Relaxed structures: K2CaSnO4

In K2CaSnO4, every K atom was replaced by Ag or Cs. Each began in the structure of K2CaSnO4, and the atoms and the lattice relaxed within its symmetry.

K2CaSnO4 (P2/m), relaxed in r2SCAN (VASP):
{"group": "P2/m", "cell": {"a": 5.851, "b": 3.34, "c": 6.437, "beta": 107.67}, "sites": [["Ca", "1f", 0, 0.5, 0.5], ["K", "1a", 0, 0, 0], ["K", "1e", 0.5, 0.5, 0], ["O", "2m", 0.2649, 0, 0.6823], ["O", "2n", 0.293, 0.5, 0.3129], ["Sn", "1g", 0.5, 0, 0.5]]}

K2CaSnO4 (P2/m), relaxed in PBEsol (VASP):
{"group": "P2/m", "cell": {"a": 5.833, "b": 3.339, "c": 6.403, "beta": 107.81}, "sites": [["Ca", "1f", 0, 0.5, 0.5], ["K", "1a", 0, 0, 0], ["K", "1e", 0.5, 0.5, 0], ["O", "2m", 0.2634, 0, 0.6831], ["O", "2n", 0.2906, 0.5, 0.3109], ["Sn", "1g", 0.5, 0, 0.5]]}

K2CaSnO4 (P2/m), relaxed in TM (VASP):
{"group": "P2/m", "cell": {"a": 5.847, "b": 3.346, "c": 6.439, "beta": 107.59}, "sites": [["Ca", "1f", 0, 0.5, 0.5], ["K", "1a", 0, 0, 0], ["K", "1e", 0.5, 0.5, 0], ["O", "2m", 0.2638, 0, 0.6846], ["O", "2n", 0.2912, 0.5, 0.3112], ["Sn", "1g", 0.5, 0, 0.5]]}

Ag2CaSnO4 (P2/m), unstable to distortion according to a learned potential, relaxed in PBEsol (VASP):
{"group": "P2/m", "cell": {"a": 5.858, "b": 3.239, "c": 6.376, "beta": 116.45}, "sites": [["Ag", "1a", 0, 0, 0], ["Ag", "1e", 0.5, 0.5, 0], ["Ca", "1f", 0, 0.5, 0.5], ["O", "2m", 0.3004, 0, 0.693], ["O", "2n", 0.2572, 0.5, 0.2996], ["Sn", "1g", 0.5, 0, 0.5]]}

Cs2CaSnO4 (P2/m), relaxed in PBEsol (VASP):
{"group": "P2/m", "cell": {"a": 6.005, "b": 3.439, "c": 6.991, "beta": 107.3}, "sites": [["Ca", "1f", 0, 0.5, 0.5], ["Cs", "1a", 0, 0, 0], ["Cs", "1e", 0.5, 0.5, 0], ["O", "2m", 0.259, 0, 0.6595], ["O", "2n", 0.2985, 0.5, 0.3308], ["Sn", "1g", 0.5, 0, 0.5]]}

Cs2CaSnO4 (P2/m), relaxed in TM (VASP):
{"group": "P2/m", "cell": {"a": 6.032, "b": 3.457, "c": 7.033, "beta": 107.11}, "sites": [["Ca", "1f", 0, 0.5, 0.5], ["Cs", "1a", 0, 0, 0], ["Cs", "1e", 0.5, 0.5, 0], ["O", "2m", 0.2591, 0, 0.6601], ["O", "2n", 0.2995, 0.5, 0.3316], ["Sn", "1g", 0.5, 0, 0.5]]}

Ag2CaSnO4 (P2/m), held on the lattice of K2CaSnO4, relaxed in r2SCAN (VASP):
{"group": "P2/m", "cell": {"a": 5.851, "b": 3.34, "c": 6.437, "beta": 107.67}, "sites": [["Ag", "1a", 0, 0, 0], ["Ag", "1e", 0.5, 0.5, 0], ["Ca", "1f", 0, 0.5, 0.5], ["O", "2m", 0.2698, 0, 0.6844], ["O", "2n", 0.2944, 0.5, 0.3102], ["Sn", "1g", 0.5, 0, 0.5]]}

Ag2CaSnO4 (P2/m), held on the lattice of K2CaSnO4, relaxed in PBEsol (VASP):
{"group": "P2/m", "cell": {"a": 5.833, "b": 3.339, "c": 6.403, "beta": 107.81}, "sites": [["Ag", "1a", 0, 0, 0], ["Ag", "1e", 0.5, 0.5, 0], ["Ca", "1f", 0, 0.5, 0.5], ["O", "2m", 0.2685, 0, 0.6855], ["O", "2n", 0.2925, 0.5, 0.3075], ["Sn", "1g", 0.5, 0, 0.5]]}
